Relaxed structures: In3GaTeSe3

In In3GaTeSe3, a fraction x of the Ga atoms was replaced by Al. Every composition used one cell of 24 atoms with 3 of these sites, and the atoms and the lattice relaxed.

In9AlGa2Te3Se9 (P31m), relaxed in PBE+D3(BJ) (GPAW):
{"group": "P31m", "cell": {"a": 6.975, "c": 16.597}, "sites": [["Al", "1a", 0, 0, 0.9021], ["Ga", "2b", "1/3", "2/3", 0.9125], ["In", "1a", 0, 0, 0.0611], ["In", "2b", "1/3", "2/3", 0.0698], ["In", "3c", 0, 0.666, 0.5886], ["In", "3c", 0, 0.6662, 0.4209], ["Se", "1a", 0, 0, 0.3436], ["Se", "1a", 0, 0, 0.6656], ["Se", "2b", "1/3", "2/3", 0.3431], ["Se", "2b", "1/3", "2/3", 0.6661], ["Se", "3c", 0, 0.333, 0.8454], ["Te", "3c", 0, 0.3275, 0.1601]]}

In9Al2GaTe3Se9 (P31m), relaxed in PBE+D3(BJ) (GPAW):
{"group": "P31m", "cell": {"a": 6.967, "c": 16.614}, "sites": [["Al", "2b", "1/3", "2/3", 0.9046], ["Ga", "1a", 0, 0, 0.916], ["In", "1a", 0, 0, 0.0738], ["In", "2b", "1/3", "2/3", 0.0635], ["In", "3c", 0, 0.3326, 0.5884], ["In", "3c", 0, 0.3328, 0.4209], ["Se", "1a", 0, 0, 0.3429], ["Se", "1a", 0, 0, 0.6663], ["Se", "2b", "1/3", "2/3", 0.3435], ["Se", "2b", "1/3", "2/3", 0.6657], ["Se", "3c", 0, 0.666, 0.8459], ["Te", "3c", 0, 0.6597, 0.1603]]}

In3AlTeSe3 (P3m1), relaxed in PBE+D3(BJ) (GPAW):
{"group": "P3m1", "cell": {"a": 4.015, "c": 16.634}, "sites": [["Al", "1b", "1/3", "2/3", 0.9081], ["In", "1b", "1/3", "2/3", 0.0669], ["In", "1c", "2/3", "1/3", 0.4208], ["In", "1c", "2/3", "1/3", 0.588], ["Se", "1a", 0, 0, 0.8464], ["Se", "1b", "1/3", "2/3", 0.3432], ["Se", "1b", "1/3", "2/3", 0.6659], ["Te", "1a", 0, 0, 0.1607]]}
